Relaxed structures: FeCo3PtNi3

In FeCo3PtNi3, every Co atom was replaced by Mn, Ru, Pd or Ir. Each began in the structure of FeCo3PtNi3, and the atoms and the lattice relaxed within its symmetry.

FePd3PtNi3 (P-4m2), spin-polarized, relaxed in PBEsol (VASP):
{"group": "P-4m2", "cell": {"a": 3.725, "c": 7.375}, "sites": [["Fe", "1d", 0, 0, 0.5], ["Ni", "1c", 0.5, 0.5, 0.5], ["Ni", "2g", 0, 0.5, 0.2677], ["Pd", "1b", 0.5, 0.5, 0], ["Pd", "2g", 0, 0.5, 0.7319], ["Pt", "1a", 0, 0, 0]]}

FePd3PtNi3 (P-4m2), held on the lattice of FeCo3PtNi3, spin-polarized, relaxed in PBEsol (VASP):
{"group": "P-4m2", "cell": {"a": 3.574, "c": 6.975}, "sites": [["Fe", "1d", 0, 0, 0.5], ["Ni", "1c", 0.5, 0.5, 0.5], ["Ni", "2g", 0, 0.5, 0.2692], ["Pd", "1b", 0.5, 0.5, 0], ["Pd", "2g", 0, 0.5, 0.731], ["Pt", "1a", 0, 0, 0]]}
